Computed properties of AgNi6Au (P4/mmm)

This crystal was modelled from RhNi6Cu (P4/mmm) by replacing Cu by Au, then replacing Rh by Ag.

Method
Structure relaxed by PBEsol in the program VASP. Also run on that structure: r2SCAN (VASP). Relaxed separately: the machine-learned potential PET-OMat-S.

Computing times, on virtual CPUs of a shared Intel Xeon server
Method | k-points | One run
PBEsol (VASP) | 11×11×6 | not given
r2SCAN (VASP) | 11×11×6 | not given
PET-OMat-S | n/a | under 1 s on 1 CPU
PBEsol+DMFT (w2dynamics) | 14×14×6 | 13 min on 16 CPUs
One run is the wall time to compute the 8-atom cell from scratch, at fixed geometry with those k-points, plus any analysis of its bands, orbitals and charges, which differs between methods. DMFT's k-points and times are for primitive cells, which can have fewer atoms, and one run covers its bands and all the iterations of its loop.

The anisotropy is the energy with the spins across an axis, as a mean over such directions, less that with them along it. Here that axis is the crystal's main axis of symmetry. It is the spin-orbit part alone, with no dipolar or shape energy, for a perfectly ordered crystal at 0 K, from the magnetic force theorem on a finer k-mesh than the one listed (in the first method, 18×18×9). In tests on 17 metals, PBEsol gave the measured sign for 16, but came within a factor of two for only 10. Bulk AgNi6Au was computed with parallel spins. At its relaxed geometry under PBEsol, one antiparallel start ends about 25 meV per magnetic atom higher, and no other order was tried.

Structure
The crystal is tetragonal (P4/mmm). Its primitive cell in POSCAR format:
AgNi6Au
1.0
3.6355 0 0
0 3.6355 0
0 0 7.2522
Ni Au Ag
6 1 1
Direct
0 0 0
0 0 0.5
0 0.5 0.2492
0 0.5 0.7508
0.5 0 0.2492
0.5 0 0.7508
0.5 0.5 0.5
0.5 0.5 0

Properties
Property | Method and value
Formation energy (eV/atom) | PBEsol gives 0.149, PET-OMat-S gives 0.154
Spin moment per atom (μB) | PBEsol gives 0.36, r2SCAN gives 0.46
Volume per atom (Å³) | PBEsol gives 11.98, PET-OMat-S gives 12.48
Magnetocrystalline anisotropy (positive for an easy axis), in meV/atom | PBEsol gives −0.052

It has no band gap in PBEsol, and the states at the Fermi level are mainly Ni d. Dynamical mean-field theory (PBEsol+DMFT in w2dynamics; U = 8.5 eV and J = 0.93 eV on Ni d) describes the paramagnet at 600 K. Such results depend on U and J. The paramagnet is a Fermi liquid. It has a mass enhancement of 2.7 and no large unscreened d moment.

Stability
At 0 K, PET-OMat-S finds no imaginary vibration in a supercell of 32 atoms. In PBEsol it is unstable against its elements.